Relaxed structures: CaV2O6

One point defect at a time was put into CaV2O6: O vacancy (site 1 of 3); O vacancy (site 3 of 3); Ca interstitial. The perfect cell has 27 atoms. Its lattice was held, and the atoms relaxed.

A neutral O vacancy (site 1 of 3) in CaV2O6 (C2/m), 27-atom cell, spin-polarized, relaxed in PBE (Quantum ESPRESSO):
26
Lattice="-1.6011 0 7.0666 5.396 5.4839 0.1879 -5.396 5.4839 -0.1879" pbc="T T T"
Ca -5.314 5.484 -0.135
O 1.002 5.484 1.007
O 1.071 1.939 1.153
O 1.071 9.029 1.153
O -1.693 3.55 1.641
O 3.667 5.484 1.623
O -1.693 7.418 1.641
V -3.215 3.612 2.237
V 2.152 5.484 2.24
V -3.215 7.356 2.237
O -3.404 5.484 2.661
O 1.978 3.842 3.051
O 1.978 7.125 3.051
O -3.564 3.684 4.168
O -3.564 7.284 4.168
V -3.799 5.484 4.68
V 1.621 3.562 4.935
V 1.621 7.406 4.935
O -5.345 5.484 5.209
O 0.065 3.814 5.427
O 0.065 7.154 5.427
O -2.569 1.714 5.936
O -2.569 9.254 5.936
O -2.771 5.484 6.019
Ca -1.629 3.638 6.993
Ca -1.629 7.33 6.993

A neutral O vacancy (site 3 of 3) in CaV2O6 (C2/m), 27-atom cell, spin-polarized, relaxed in PBE (Quantum ESPRESSO):
26
Lattice="-1.6011 0 7.0666 5.396 5.4839 0.1879 -5.396 5.4839 -0.1879" pbc="T T T"
Ca 0.008 3.625 0.033
Ca 0.008 7.343 0.033
Ca 5.205 5.484 0.284
O 1.091 1.726 1.052
O 1.019 5.484 1.069
O 1.091 9.242 1.052
O -1.702 3.45 1.605
O -1.702 7.518 1.605
O 3.633 5.484 1.875
V -3.229 3.639 2.17
V -3.229 7.329 2.17
V 2.068 5.484 2.39
O -3.189 5.484 2.651
O 1.789 3.66 2.865
O 1.789 7.307 2.865
O -3.648 3.646 4.138
O -3.648 7.322 4.138
O 1.792 5.484 4.342
V -3.454 5.484 4.615
V 1.619 3.646 4.868
V 1.619 7.322 4.868
O 0.143 3.666 5.575
O 0.143 7.302 5.575
O -2.569 1.804 5.894
O -2.569 9.164 5.894
O -2.613 5.484 6.083

A neutral Ca interstitial in CaV2O6 (C2/m), 27-atom cell, spin-polarized, relaxed in PBE (Quantum ESPRESSO):
28
Lattice="-1.6011 0 7.0666 5.396 5.4839 0.1879 -5.396 5.4839 -0.1879" pbc="T T T"
O 1.279 1.89 1.039
O 1.28 5.552 1.039
O 0.961 9.205 1.339
O -1.511 3.718 1.539
O -1.422 7.484 1.809
O 3.971 5.445 1.997
V -3.013 3.721 2.201
V -3.077 7.356 2.189
V 2.318 5.57 2.378
O -3.192 5.568 2.741
O 2.199 7.357 2.929
O 2.25 3.722 2.969
Ca -0.651 9.204 3.318
O -3.43 3.723 4.117
O -3.644 7.385 4.103
O 1.748 5.541 4.292
V -3.723 5.565 4.651
V 1.671 7.363 4.84
V 1.622 3.722 4.864
O -5.38 5.337 4.96
O 0.013 7.592 5.148
O 0.088 3.719 5.451
O -2.535 9.206 5.868
O -2.699 1.831 6.014
O -2.7 5.611 6.014
Ca -6.884 5.542 6.851
Ca -1.539 3.719 7.007
Ca -1.487 7.386 7.039
